Relaxed structures: Ag2HgGeTe4

Biaxial strain was applied to Ag2HgGeTe4 in the (100) plane. Positive strain is tensile. Indices refer to the conventional cell of the ordered crystal (I-42m). The atoms and the rest of the lattice relaxed, so that the only stress is the imposed one.

Ag2HgGeTe4 (I-42m), relaxed in PBEsol+D3(BJ) (GPAW):
{"group": "I-42m", "cell": {"a": 6.25, "c": 12.281}, "sites": [["Ag", "4d", 0, 0.5, 0.25], ["Ge", "2b", 0, 0, 0.5], ["Hg", "2a", 0, 0, 0], ["Te", "8i", 0.2355, 0.2355, 0.6273]]}

Ag2HgGeTe4 (I-42m), relaxed in optPBE-vdW (VASP):
{"group": "I-42m", "cell": {"a": 6.502, "c": 12.779}, "sites": [["Ag", "4d", 0, 0.5, 0.25], ["Ge", "2b", 0, 0, 0.5], ["Hg", "2a", 0, 0, 0], ["Te", "8i", 0.2327, 0.2327, 0.6261]]}

Ag2HgGeTe4 (I-42m), relaxed in rev-vdW-DF2 (CP2K):
{"group": "I-42m", "cell": {"a": 6.485, "c": 12.816}, "sites": [["Ag", "4d", 0, 0.5, 0.25], ["Ge", "2b", 0, 0, 0.5], ["Hg", "2a", 0, 0, 0], ["Te", "8i", 0.234, 0.234, 0.6259]]}

Ag2HgGeTe4 (I-42m), +0.5% biaxial strain in the (100) plane, relaxed in r2SCAN (our DFT code):
{"group": "I222", "cell": {"a": 6.332, "b": 6.408, "c": 12.772}, "sites": [["Ag", "4j", 0, 0.5, 0.2507], ["Ge", "2c", 0, 0, 0.5], ["Hg", "2a", 0, 0, 0], ["Te", "8k", 0.2331, 0.2322, 0.6244]]}

Ag2HgGeTe4 (I-42m), +0.5% biaxial strain in the (100) plane, relaxed in PBEsol (our DFT code):
{"group": "I222", "cell": {"a": 6.289, "b": 6.365, "c": 12.532}, "sites": [["Ag", "4j", 0, 0.5, 0.2506], ["Ge", "2c", 0, 0, 0.5], ["Hg", "2a", 0, 0, 0], ["Te", "8k", 0.2355, 0.2347, 0.6267]]}

Ag2HgGeTe4 (I-42m), +0.5% biaxial strain in the (100) plane, relaxed in optPBE-vdW (VASP):
{"group": "I222", "cell": {"a": 6.457, "b": 6.535, "c": 12.841}, "sites": [["Ag", "4j", 0, 0.5, 0.251], ["Ge", "2c", 0, 0, 0.5], ["Hg", "2a", 0, 0, 0], ["Te", "8k", 0.2333, 0.2321, 0.626]]}

Ag2HgGeTe4 (I-42m), +0.5% biaxial strain in the (100) plane, relaxed in HSE06 (our DFT code):
{"group": "I222", "cell": {"a": 6.312, "b": 6.378, "c": 12.902}, "sites": [["Ag", "4j", 0, 0.5, 0.2502], ["Ge", "2c", 0, 0, 0.5], ["Hg", "2a", 0, 0, 0], ["Te", "8k", 0.2321, 0.232, 0.6225]]}

Ag2HgGeTe4 (I-42m), +0.5% biaxial strain in the (100) plane, relaxed in rev-vdW-DF2 (CP2K):
{"group": "I222", "cell": {"a": 6.436, "b": 6.517, "c": 12.88}, "sites": [["Ag", "4j", 0, 0.5, 0.2526], ["Ge", "2c", 0, 0, 0.5], ["Hg", "2a", 0, 0, 0], ["Te", "8k", 0.2357, 0.2325, 0.6258]]}

Ag2HgGeTe4 (I-42m), +1% biaxial strain in the (100) plane, relaxed in r2SCAN (our DFT code):
{"group": "I222", "cell": {"a": 6.288, "b": 6.44, "c": 12.835}, "sites": [["Ag", "4j", 0, 0.5, 0.2513], ["Ge", "2c", 0, 0, 0.5], ["Hg", "2a", 0, 0, 0], ["Te", "8k", 0.2334, 0.2319, 0.6243]]}

Ag2HgGeTe4 (I-42m), +1% biaxial strain in the (100) plane, relaxed in PBEsol (our DFT code):
{"group": "I222", "cell": {"a": 6.245, "b": 6.396, "c": 12.595}, "sites": [["Ag", "4j", 0, 0.5, 0.2512], ["Ge", "2c", 0, 0, 0.5], ["Hg", "2a", 0, 0, 0], ["Te", "8k", 0.2358, 0.2343, 0.6266]]}

Ag2HgGeTe4 (I-42m), +1% biaxial strain in the (100) plane, relaxed in optPBE-vdW (VASP):
{"group": "I222", "cell": {"a": 6.412, "b": 6.567, "c": 12.905}, "sites": [["Ag", "4j", 0, 0.5, 0.2519], ["Ge", "2c", 0, 0, 0.5], ["Hg", "2a", 0, 0, 0], ["Te", "8k", 0.2338, 0.2316, 0.6258]]}

Ag2HgGeTe4 (I-42m), +1% biaxial strain in the (100) plane, relaxed in HSE06 (our DFT code):
{"group": "I222", "cell": {"a": 6.272, "b": 6.41, "c": 12.966}, "sites": [["Ag", "4j", 0, 0.5, 0.2505], ["Ge", "2c", 0, 0, 0.5], ["Hg", "2a", 0, 0, 0], ["Te", "8k", 0.2323, 0.2318, 0.6223]]}

Ag2HgGeTe4 (I-42m), +1% biaxial strain in the (100) plane, relaxed in rev-vdW-DF2 (CP2K):
{"group": "I222", "cell": {"a": 6.389, "b": 6.55, "c": 12.945}, "sites": [["Ag", "4j", 0, 0.5, 0.2532], ["Ge", "2c", 0, 0, 0.5], ["Hg", "2a", 0, 0, 0], ["Te", "8k", 0.2362, 0.2321, 0.6256]]}

Ag2HgGeTe4 (I-42m), +1.5% biaxial strain in the (100) plane, relaxed in r2SCAN (our DFT code):
{"group": "I222", "cell": {"a": 6.244, "b": 6.472, "c": 12.899}, "sites": [["Ag", "4j", 0, 0.5, 0.2519], ["Ge", "2c", 0, 0, 0.5], ["Hg", "2a", 0, 0, 0], ["Te", "8k", 0.2337, 0.2316, 0.6241]]}

Ag2HgGeTe4 (I-42m), +1.5% biaxial strain in the (100) plane, relaxed in PBEsol (our DFT code):
{"group": "I222", "cell": {"a": 6.2, "b": 6.428, "c": 12.657}, "sites": [["Ag", "4j", 0, 0.5, 0.2518], ["Ge", "2c", 0, 0, 0.5], ["Hg", "2a", 0, 0, 0], ["Te", "8k", 0.2362, 0.234, 0.6265]]}

Ag2HgGeTe4 (I-42m), +1.5% biaxial strain in the (100) plane, relaxed in PBEsol+D3(BJ) (GPAW):
{"group": "I222", "cell": {"a": 6.11, "b": 6.343, "c": 12.466}, "sites": [["Ag", "4j", 0, 0.5, 0.2524], ["Ge", "2c", 0, 0, 0.5], ["Hg", "2a", 0, 0, 0], ["Te", "8k", 0.237, 0.234, 0.627]]}

Ag2HgGeTe4 (I-42m), +1.5% biaxial strain in the (100) plane, relaxed in optPBE-vdW (VASP):
{"group": "I222", "cell": {"a": 6.366, "b": 6.6, "c": 12.969}, "sites": [["Ag", "4j", 0, 0.5, 0.2527], ["Ge", "2c", 0, 0, 0.5], ["Hg", "2a", 0, 0, 0], ["Te", "8k", 0.2343, 0.2311, 0.6257]]}

Ag2HgGeTe4 (I-42m), +1.5% biaxial strain in the (100) plane, relaxed in HSE06 (our DFT code):
{"group": "I222", "cell": {"a": 6.231, "b": 6.441, "c": 13.031}, "sites": [["Ag", "4j", 0, 0.5, 0.2509], ["Ge", "2c", 0, 0, 0.5], ["Hg", "2a", 0, 0, 0], ["Te", "8k", 0.2324, 0.2316, 0.6221]]}

Ag2HgGeTe4 (I-42m), +1.5% biaxial strain in the (100) plane, relaxed in rev-vdW-DF2 (CP2K):
{"group": "I222", "cell": {"a": 6.342, "b": 6.582, "c": 13.009}, "sites": [["Ag", "4j", 0, 0.5, 0.2538], ["Ge", "2c", 0, 0, 0.5], ["Hg", "2a", 0, 0, 0], ["Te", "8k", 0.2366, 0.2318, 0.6255]]}

Ag2HgGeTe4 (I-42m), +1.5% biaxial strain in the (100) plane, other dimensions held, relaxed in r2SCAN (our DFT code):
{"group": "I222", "cell": {"a": 6.376, "b": 6.472, "c": 12.899}, "sites": [["Ag", "4j", 0, 0.5, 0.2507], ["Ge", "2c", 0, 0, 0.5], ["Hg", "2a", 0, 0, 0], ["Te", "8k", 0.2325, 0.2317, 0.6241]]}

Ag2HgGeTe4 (I-42m), +1.5% biaxial strain in the (100) plane, other dimensions held, relaxed in PBEsol (our DFT code):
{"group": "I222", "cell": {"a": 6.333, "b": 6.428, "c": 12.657}, "sites": [["Ag", "4j", 0, 0.5, 0.2506], ["Ge", "2c", 0, 0, 0.5], ["Hg", "2a", 0, 0, 0], ["Te", "8k", 0.235, 0.2343, 0.6266]]}

Ag2HgGeTe4 (I-42m), +1.5% biaxial strain in the (100) plane, other dimensions held, relaxed in optPBE-vdW (VASP):
{"group": "I222", "cell": {"a": 6.502, "b": 6.6, "c": 12.969}, "sites": [["Ag", "4j", 0, 0.5, 0.251], ["Ge", "2c", 0, 0, 0.5], ["Hg", "2a", 0, 0, 0], ["Te", "8k", 0.2327, 0.2315, 0.6257]]}

Ag2HgGeTe4 (I-42m), +1.5% biaxial strain in the (100) plane, other dimensions held, relaxed in HSE06 (our DFT code):
{"group": "I222", "cell": {"a": 6.346, "b": 6.441, "c": 13.031}, "sites": [["Ag", "4j", 0, 0.5, 0.2503], ["Ge", "2c", 0, 0, 0.5], ["Hg", "2a", 0, 0, 0], ["Te", "8k", 0.2317, 0.2314, 0.622]]}

Ag2HgGeTe4 (I-42m), +1.5% biaxial strain in the (100) plane, other dimensions held, relaxed in rev-vdW-DF2 (CP2K):
{"group": "I222", "cell": {"a": 6.485, "b": 6.582, "c": 13.009}, "sites": [["Ag", "4j", 0, 0.5, 0.2524], ["Ge", "2c", 0, 0, 0.5], ["Hg", "2a", 0, 0, 0], ["Te", "8k", 0.2352, 0.2322, 0.6256]]}
